Relaxed structures: MgDy

In MgDy, every Dy atom was replaced by Y, La, Er or Lu. Each began in the structure of MgDy, and the atoms and the lattice relaxed within its symmetry.

MgLu (Pm-3m), relaxed in PBEsol (VASP):
{"group": "Pm-3m", "cell": {"a": 3.686}, "sites": [["Lu", "1b", 0.5, 0.5, 0.5], ["Mg", "1a", 0, 0, 0]]}

MgLu (Pm-3m), held on the lattice of MgDy, relaxed in PBEsol (VASP):
{"group": "Pm-3m", "cell": {"a": 3.771}, "sites": [["Lu", "1b", 0.5, 0.5, 0.5], ["Mg", "1a", 0, 0, 0]]}
